Bi3Fe2CoO9 (C2/m)

The starting structure is that of BiFeO3 (C2/m), with the Fe on one of its sites replaced by Co.

VASP relaxed the atoms and the lattice in PBE+U, with PBE PAW potentials (O, Fe_pv, Co, Bi), a 520 eV cutoff, Gaussian smearing of 0.05 eV, U = 5.3 eV on Fe d, U = 3.32 eV on Co d and 3×3×4 k-points along the computed cell's own vectors. r2SCAN was run once at that geometry, with no U, from the same starting spins. The spins are collinear and spin–orbit coupling is left out, so no moment has an orbital part. An atom's moment is the part within a sphere round it, so the atoms' moments needn't add up to the cell's. In a test, such moments on V to Ni lay typically 0.2 to 0.4 μB from measured ordered moments. In a test, a search of spin orders like the one below ended with antiparallel spins for three in four known antiferromagnets, and with parallel ones for seven in eight ferromagnets.

Computing times, on virtual CPUs of a shared Intel Xeon server
Method | k-points | Work | Runs | Total CPU time
PBE+U (VASP) | 3×3×4 | 1 cell of 30 atoms, relaxed | 17 | 31 h
r2SCAN (VASP) | 3×3×4 | 1 cell of 30 atoms, fixed geometry | 1 | 2.7 h
A total includes any relaxation, mostly from another method's geometry, and further runs for band edges, spin states, other properties or references, whose cells and meshes can differ.

The PBE+U formation energy is against the pure elements, each relaxed by the same method but with no U on Fe or Co. It includes the fitted corrections of Wang et al. (2021) that the Materials Project uses: −0.687 eV for each O, −2.256 eV for each Fe and −1.638 eV for each Co. In a test on known compounds, such values lay typically 0.05 eV per atom from measured enthalpies, and over 0.18 in one case of ten. It doesn't show whether the crystal is stable against other compounds.

Property | Method and value
Net spin moment of the 30-atom cell | PBE+U gives 0.00 μB, r2SCAN gives 0.00 μB
Formation energy | PBE+U gives −1.582 eV/atom
Volume | PBE+U gives 12.56 Å³ per atom

In PBE+U the state given has antiparallel spins that cancel, and a gap at the computed k-points. Its spins started with sizes of 5 μB on Fe and 4 μB on Co. The crystal was first relaxed from a start with parallel spins, and two other patterns of signs were then tried at that geometry. The lower lay 207 meV per atom of Co or Fe below the first state, so it was relaxed in its turn and is the one given. The first had parallel spins, with a net moment of 28.00 μB for this cell. An order that wasn't tried may lie lower. The same was done from low starting moments on Co, which ended 9 meV per atom higher, with up to 0.1 μB on Co. The relaxation kept the symmetry of the atoms and their starting spins. Any distortions of under 0.02 Å were then averaged out.

The crystal is monoclinic (C2/m). Its 30-atom cell in extended XYZ format, in Å:
30
Lattice="8.843 -3.9725 0.0126 8.843 3.9725 0.0126 -1.7019 0 5.3606" pbc="T T T"
O 9.476 0 4.377
O 6.508 0 1.009
O 8.843 -1.75 0.013
O 8.843 1.75 0.013
O 11.762 -2.227 0.71
O 11.762 2.227 0.71
O 4.222 2.227 4.676
O 4.222 -2.227 4.676
O 5.407 2.287 2.167
O 5.407 -2.287 2.167
O 10.577 -2.287 3.219
O 10.577 2.287 3.219
O 7.992 -1.47 2.693
O 7.992 1.47 2.693
O -0.235 0 3.991
O 16.219 0 1.395
O 11.984 0 2.933
O 4 0 2.453
Fe 8.867 -1.968 4.521
Fe 8.867 1.968 4.521
Fe 7.117 1.968 0.865
Fe 7.117 -1.968 0.865
Co 3.571 1.986 2.687
Co 3.571 -1.986 2.687
Bi 11.683 0 5.197
Bi 4.301 0 0.189
Bi 9.699 0 2.108
Bi 6.285 0 3.278
Bi 0.896 0 2.003
Bi 15.088 0 3.382

Spin moments in μB, in the same order of atoms:
PBE+U: 0.00 0.00 0.00 0.00 0.02 −0.02 0.02 −0.02 −0.09 0.09 −0.09 0.09 0.00 0.00 0.00 0.00 0.00 0.00 4.20 −4.20 4.20 −4.20 −3.00 3.00 0.00 0.00 0.00 0.00 0.00 0.00
r2SCAN: 0.00 0.00 0.00 0.00 0.05 −0.05 0.05 −0.05 −0.10 0.10 −0.10 0.10 0.00 0.00 0.00 0.00 0.00 0.00 3.98 −3.98 3.98 −3.98 −2.93 2.93 0.00 0.00 0.00 0.00 0.00 0.00